Sr2Ca2SbBiO (I4mm)

The starting structure is a calculated one from the Open Quantum Materials Database.

Method
Structure relaxed by r2SCAN in our DFT code. Also run on that structure: the hybrid HSE06 (our DFT code). Relaxed separately: PBEsol (our DFT code) and the machine-learned potential SevenNet-l3i5+D3(BJ).

Computing times, on virtual CPUs of a shared AMD EPYC server
Method | k-points | One run
r2SCAN (our DFT code) | 5×5×5 | 57 s on 1 CPU
r2SCAN (VASP) | 5×5×5 | not given
PBEsol (our DFT code) | 5×5×5 | 31 s on 1 CPU
r2SCAN+rVV10 (our DFT code) | 5×5×5 | 23 s on 1 CPU
HSE06 (our DFT code) | 3×3×3 | 58 s on 1 CPU
HISS+SOC (our DFT code) | 3×3×3 | 4.7 min on 2 CPUs
HSE06 (VASP) | 3×3×3 | not given
SevenNet-l3i5+D3(BJ) | n/a | under 1 s on 1 CPU
One run is the wall time to compute the 7-atom cell from scratch, at fixed geometry with those k-points, plus any analysis of its bands, orbitals and charges, which differs between methods. Semilocal runs correct the energies, forces and stresses of HSE06 (our DFT code), HISS+SOC (our DFT code) and HSE06 (VASP) for a coarse k-mesh, and a single run's time leaves them out.

Spin-orbit coupling is left out of the properties listed below, though the crystal holds Bi and Sb. The HSE06 k-mesh is coarse, which can put its gap about 0.1 eV off.

Properties
Property | Method and value
Band gap (eV) | r2SCAN gives 1.17, HSE06 gives 1.41, PBEsol gives 0.70
Formation energy (eV/atom) | r2SCAN gives −1.839, PBEsol gives −1.657, SevenNet-l3i5+D3(BJ) gives −1.672
Volume per atom (Å³) | r2SCAN gives 28.25, PBEsol gives 27.40, SevenNet-l3i5+D3(BJ) gives 27.65
Bulk modulus (GPa) | PBEsol gives 47, SevenNet-l3i5+D3(BJ) gives 47
Harmonic-mean electron mass (m_e) | r2SCAN gives 0.213, HSE06 gives 0.215, PBEsol gives 0.162
Harmonic-mean hole mass (m_e) | r2SCAN gives 0.27, HSE06 gives 0.26, PBEsol gives 0.22
Shear modulus (GPa) | PBEsol gives 32, SevenNet-l3i5+D3(BJ) gives 21
Debye temperature from elasticity (K) | PBEsol gives 271, SevenNet-l3i5+D3(BJ) gives 221

In r2SCAN the gap is indirect; the valence edge is mainly Bi p and Sb p.

Stability
At 0 K, PBEsol finds no imaginary vibration at the zone centre.

Structure
The crystal is tetragonal, I4mm (No. 107), with a = 4.811 Å, c = 17.086 Å. Its sites are O 2a (0, 0, 0.8398); Ca 4b (0, 1/2, 0.3379); Sr 2a (0, 0, 0.9995), 2a (0, 0, 0.6698); Sb 2a (0, 0, 0.4698); Bi 2a (0, 0, 0.2020).